Relaxed structures: YIr2Al3

In YIr2Al3, every Y atom was replaced by Sc, La or Lu. Each began in the structure of YIr2Al3, and the atoms and the lattice relaxed within its symmetry.

YIr2Al3 (P6/mmm), relaxed in PBEsol (our DFT code):
{"group": "P6/mmm", "cell": {"a": 5.36, "c": 4.063}, "sites": [["Al", "3g", 0, 0.5, 0.5], ["Ir", "2c", "1/3", "2/3", 0], ["Y", "1a", 0, 0, 0]]}

YIr2Al3 (P6/mmm), relaxed in LDA (GPAW):
{"group": "P6/mmm", "cell": {"a": 5.318, "c": 4.038}, "sites": [["Al", "3g", 0, 0.5, 0.5], ["Ir", "2c", "1/3", "2/3", 0], ["Y", "1a", 0, 0, 0]]}

YIr2Al3 (P6/mmm), relaxed in vdW-DF3-opt1 (Quantum ESPRESSO):
{"group": "P6/mmm", "cell": {"a": 5.375, "c": 4.065}, "sites": [["Al", "3g", 0, 0.5, 0.5], ["Ir", "2c", "1/3", "2/3", 0], ["Y", "1a", 0, 0, 0]]}

YIr2Al3 (P6/mmm), relaxed in LAK (VASP):
{"group": "P6/mmm", "cell": {"a": 5.425, "c": 4.074}, "sites": [["Al", "3g", 0, 0.5, 0.5], ["Ir", "2c", "1/3", "2/3", 0], ["Y", "1a", 0, 0, 0]]}

ScIr2Al3 (P6/mmm), relaxed in PBEsol (our DFT code):
{"group": "P6/mmm", "cell": {"a": 5.24, "c": 4.056}, "sites": [["Al", "3g", 0, 0.5, 0.5], ["Ir", "2c", "1/3", "2/3", 0], ["Sc", "1a", 0, 0, 0]]}

ScIr2Al3 (P6/mmm), relaxed in LDA (GPAW):
{"group": "P6/mmm", "cell": {"a": 5.198, "c": 4.032}, "sites": [["Al", "3g", 0, 0.5, 0.5], ["Ir", "2c", "1/3", "2/3", 0], ["Sc", "1a", 0, 0, 0]]}

ScIr2Al3 (P6/mmm), relaxed in LAK (VASP):
{"group": "P6/mmm", "cell": {"a": 5.294, "c": 4.059}, "sites": [["Al", "3g", 0, 0.5, 0.5], ["Ir", "2c", "1/3", "2/3", 0], ["Sc", "1a", 0, 0, 0]]}

LaIr2Al3 (P6/mmm), relaxed in LDA (GPAW):
{"group": "P6/mmm", "cell": {"a": 5.451, "c": 4.062}, "sites": [["Al", "3g", 0, 0.5, 0.5], ["Ir", "2c", "1/3", "2/3", 0], ["La", "1a", 0, 0, 0]]}

LaIr2Al3 (P6/mmm), relaxed in vdW-DF3-opt1 (Quantum ESPRESSO):
{"group": "P6/mmm", "cell": {"a": 5.514, "c": 4.087}, "sites": [["Al", "3g", 0, 0.5, 0.5], ["Ir", "2c", "1/3", "2/3", 0], ["La", "1a", 0, 0, 0]]}

LaIr2Al3 (P6/mmm), relaxed in LAK (VASP):
{"group": "P6/mmm", "cell": {"a": 5.575, "c": 4.11}, "sites": [["Al", "3g", 0, 0.5, 0.5], ["Ir", "2c", "1/3", "2/3", 0], ["La", "1a", 0, 0, 0]]}

LuIr2Al3 (P6/mmm), relaxed in PBEsol (our DFT code):
{"group": "P6/mmm", "cell": {"a": 5.304, "c": 4.065}, "sites": [["Al", "3g", 0, 0.5, 0.5], ["Ir", "2c", "1/3", "2/3", 0], ["Lu", "1a", 0, 0, 0]]}

LuIr2Al3 (P6/mmm), relaxed in LDA (GPAW):
{"group": "P6/mmm", "cell": {"a": 5.26, "c": 4.039}, "sites": [["Al", "3g", 0, 0.5, 0.5], ["Ir", "2c", "1/3", "2/3", 0], ["Lu", "1a", 0, 0, 0]]}

LuIr2Al3 (P6/mmm), relaxed in LAK (VASP):
{"group": "P6/mmm", "cell": {"a": 5.362, "c": 4.07}, "sites": [["Al", "3g", 0, 0.5, 0.5], ["Ir", "2c", "1/3", "2/3", 0], ["Lu", "1a", 0, 0, 0]]}

ScIr2Al3 (P6/mmm), held on the lattice of YIr2Al3, relaxed in r2SCAN (our DFT code):
{"group": "P6/mmm", "cell": {"a": 5.39, "c": 4.065}, "sites": [["Al", "3g", 0, 0.5, 0.5], ["Ir", "2c", "1/3", "2/3", 0], ["Sc", "1a", 0, 0, 0]]}

ScIr2Al3 (P6/mmm), held on the lattice of YIr2Al3, relaxed in PBEsol (our DFT code):
{"group": "P6/mmm", "cell": {"a": 5.36, "c": 4.063}, "sites": [["Al", "3g", 0, 0.5, 0.5], ["Ir", "2c", "1/3", "2/3", 0], ["Sc", "1a", 0, 0, 0]]}

ScIr2Al3 (P6/mmm), held on the lattice of YIr2Al3, relaxed in LDA (GPAW):
{"group": "P6/mmm", "cell": {"a": 5.318, "c": 4.038}, "sites": [["Al", "3g", 0, 0.5, 0.5], ["Ir", "2c", "1/3", "2/3", 0], ["Sc", "1a", 0, 0, 0]]}

ScIr2Al3 (P6/mmm), held on the lattice of YIr2Al3, relaxed in LAK (VASP):
{"group": "P6/mmm", "cell": {"a": 5.425, "c": 4.074}, "sites": [["Al", "3g", 0, 0.5, 0.5], ["Ir", "2c", "1/3", "2/3", 0], ["Sc", "1a", 0, 0, 0]]}
